Relaxed structures: BaTiO3

Biaxial strain was applied to BaTiO3 in the (001) plane. Positive strain is tensile. The atoms and the rest of the lattice relaxed, so that the only stress is the imposed one.

BaTiO3 (Pm-3m), -2% biaxial strain in the (001) plane, relaxed in PBE (VASP):
{"group": "P4/mmm", "cell": {"a": 3.952, "c": 4.096}, "sites": [["Ba", "1a", 0, 0, 0], ["O", "1c", 0.5, 0.5, 0], ["O", "2e", 0, 0.5, 0.5], ["Ti", "1d", 0.5, 0.5, 0.5]]}

BaTiO3 (Pm-3m), -1% biaxial strain in the (001) plane, relaxed in PBE (VASP):
{"group": "P4/mmm", "cell": {"a": 3.993, "c": 4.064}, "sites": [["Ba", "1a", 0, 0, 0], ["O", "1c", 0.5, 0.5, 0], ["O", "2e", 0, 0.5, 0.5], ["Ti", "1d", 0.5, 0.5, 0.5]]}

BaTiO3 (Pm-3m), +2% biaxial strain in the (001) plane, other dimensions held, relaxed in PBE (VASP):
{"group": "P4/mmm", "cell": {"a": 4.114, "c": 4.033}, "sites": [["Ba", "1a", 0, 0, 0], ["O", "1c", 0.5, 0.5, 0], ["O", "2e", 0, 0.5, 0.5], ["Ti", "1d", 0.5, 0.5, 0.5]]}
